Relaxed structures: Ag2CuSn

In Ag2CuSn, one Cu atom in 8 was replaced by Mn or Pd. All runs used one cell of 32 atoms, in which the atoms and the lattice relaxed.

Ag2CuSn (P4/mmm), relaxed in PBEsol (VASP):
{"group": "P4/mmm", "cell": {"a": 4.002, "c": 4.201}, "sites": [["Ag", "2e", 0, 0.5, 0.5], ["Cu", "1a", 0, 0, 0], ["Sn", "1c", 0.5, 0.5, 0]]}

Mn substituting for Cu in Ag2CuSn (P4/mmm), 1 in 8, spin-polarized, relaxed in r2SCAN (VASP):
{"group": "I4/mmm", "cell": {"a": 11.444, "c": 8.539}, "sites": [["Ag", "16k", 0.1249, 0.3751, 0.25], ["Ag", "16m", 0.1258, 0.1258, 0.2525], ["Cu", "2b", 0, 0, 0.5], ["Cu", "4c", 0, 0.5, 0], ["Cu", "8h", 0.2492, 0.2492, 0], ["Mn", "2a", 0, 0, 0], ["Sn", "8i", 0, 0.2543, 0], ["Sn", "8j", 0, 0.2507, 0.5]]}

Mn substituting for Cu in Ag2CuSn (P4/mmm), 1 in 8, spin-polarized, relaxed in PBEsol (VASP):
{"group": "I4/mmm", "cell": {"a": 11.338, "c": 8.405}, "sites": [["Ag", "16k", 0.1247, 0.3753, 0.25], ["Ag", "16m", 0.1257, 0.1257, 0.252], ["Cu", "2b", 0, 0, 0.5], ["Cu", "4c", 0, 0.5, 0], ["Cu", "8h", 0.25, 0.25, 0], ["Mn", "2a", 0, 0, 0], ["Sn", "8i", 0, 0.2513, 0], ["Sn", "8j", 0, 0.2507, 0.5]]}

Pd substituting for Cu in Ag2CuSn (P4/mmm), 1 in 8, relaxed in r2SCAN (VASP):
{"group": "I4/mmm", "cell": {"a": 11.398, "c": 8.572}, "sites": [["Ag", "16k", 0.1246, 0.3754, 0.25], ["Ag", "16m", 0.1261, 0.1261, 0.2554], ["Cu", "2b", 0, 0, 0.5], ["Cu", "4c", 0, 0.5, 0], ["Cu", "8h", 0.2483, 0.2483, 0], ["Pd", "2a", 0, 0, 0], ["Sn", "8i", 0, 0.2481, 0], ["Sn", "8j", 0, 0.2522, 0.5]]}

Pd substituting for Cu in Ag2CuSn (P4/mmm), 1 in 8, relaxed in PBEsol (VASP):
{"group": "I4/mmm", "cell": {"a": 11.307, "c": 8.44}, "sites": [["Ag", "16k", 0.1246, 0.3754, 0.25], ["Ag", "16m", 0.126, 0.126, 0.2549], ["Cu", "2b", 0, 0, 0.5], ["Cu", "4c", 0, 0.5, 0], ["Cu", "8h", 0.2489, 0.2489, 0], ["Pd", "2a", 0, 0, 0], ["Sn", "8i", 0, 0.2482, 0], ["Sn", "8j", 0, 0.2519, 0.5]]}
